Relaxed structures: CoS26

A second Co atom was put on S sites at different distances from the first, in Co-doped S. All runs used one cell of 27 atoms, in which the atoms and the lattice relaxed.

CoS26 (P1), spin-polarized, relaxed in rVV10:
27
Lattice="7.3301 0.1975 4.5898 -3.4277 6.6951 4.4763 -3.6224 -6.6383 4.2262" pbc="T T T"
S -0.552 0.732 1.428
S 0.765 0.283 2.973
S -0.377 3.701 4.111
S -0.365 -0.777 4.432
S -0.675 -4.278 5.096
S 2.884 -1.471 5.113
S 2.854 2.604 5.258
S -0.373 5.454 5.286
S -0.474 0.55 6.033
S -3.396 -2.411 6.421
S 0.739 -3.664 6.549
S -2.788 3.157 6.63
S 4.247 -1.433 6.727
S 4.133 3.52 6.721
S 1.116 5.152 6.69
S 1.255 0.356 7.186
S 0.47 -5.013 8.134
S 3.655 -2.84 8.117
S -2.869 1.636 8.069
S 4.307 1.869 8.21
S 0.244 3.927 8.161
S 0.665 -0.99 8.747
S 3.497 6.043 9.125
Co 2.213 -2.366 9.679
S 3.193 2.564 9.761
S 0.213 0.668 10.244
S 1.243 0.258 11.92

Co2S25 (P1), close pair, spin-polarized, relaxed in rVV10:
27
Lattice="7.5855 0.0098 4.0697 -3.9511 6.4095 4.3788 -3.8965 -6.2661 4.2348" pbc="T T T"
S -0.56 0.883 1.313
S 1.086 0.251 2.562
S -0.066 3.301 3.337
S -3.193 1.566 3.624
S 4.176 1.218 3.776
S -0.048 -0.807 3.949
S -1.096 4.396 4.761
S -1.629 -3.576 4.921
S 2.801 2.325 4.857
S 3.175 -1.787 5.054
S -4.442 1.953 5.145
S -0.464 0.643 5.413
S -3.949 -1.847 5.723
S 4.055 3.302 6.238
S 0.418 4.926 6.192
S 4.407 -1.993 6.668
S 1.069 0.38 6.813
S -3.27 2.693 6.829
S 1.594 -3.508 7.27
S 0.258 3.588 7.746
Co 3.765 -3.661 8.176
S 0.035 -0.712 8.266
S 3.147 5.826 8.255
S -4.197 1.629 8.361
Co 1.612 -2.042 8.926
S -0.94 1.056 9.531
S 0.276 0.937 11.158

Co2S25 (P1), middle pair, relaxed in rVV10:
27
Lattice="6.9003 -0.0239 4.7606 -3.1835 6.6322 4.2543 -3.1456 -6.6645 4.2983" pbc="T T T"
S 0.586 0.541 2.475
S 3.133 1.638 4.036
S 0.189 -0.772 4.124
S 0.317 3.628 4.24
S -0.564 -4.226 5.147
Co 2.306 3.208 5.461
S -0.325 0.565 5.648
S -0.11 5.332 5.582
S 2.854 -1.586 5.686
S 6.149 0.109 5.676
S 1.36 1.349 6.526
S 4.249 2.734 6.527
S -2.601 -2.323 6.627
S -2.371 3.051 6.575
S 0.887 -4.107 6.753
S 1.302 4.767 7.006
S 4.077 -1.872 7.449
S -2.571 1.484 7.952
S 4.124 1.725 8.345
S 0.17 3.622 8.511
S 3.369 -3.432 8.583
S 3.917 5.32 8.708
S 0.487 -1.757 8.822
S 0.163 0.068 9.878
S 3.035 2.601 9.929
Co 2.353 -2.224 10.179
S 1.649 -0.311 11.327

Co2S25 (P1), far pair, spin-polarized, relaxed in rVV10:
27
Lattice="7.5852 -0.2305 4.8082 -3.6937 6.2563 4.2904 -3.2263 -5.9632 4.2077" pbc="T T T"
S -0.331 0.798 1.636
Co -2.17 1.191 2.947
S 1.102 -0.026 3.123
S -0.537 2.888 3.846
S -0.113 -0.79 4.605
S -3.552 0.776 4.753
S -0.421 -4.153 5.084
S 3.254 -1.291 5.229
S 3.146 2.228 5.241
S -1.073 4.272 5.443
S -0.226 0.665 6.141
S -3.646 2.271 6.173
S 0.932 -3.233 6.414
S 0.734 4.538 6.42
S -3.196 -1.849 6.505
S 4.557 2.815 6.668
S 4.669 -1.193 6.996
S 1.47 0.508 7.332
S 1.062 -4.635 7.943
S -2.791 1.374 7.933
S 0.436 3.569 8.286
S 3.751 -2.408 8.365
S 0.806 -0.623 9.014
S 3.419 5.291 9.219
Co 2.677 -1.39 10.057
S 0.308 0.976 10.49
S 1.5 0.237 12.009
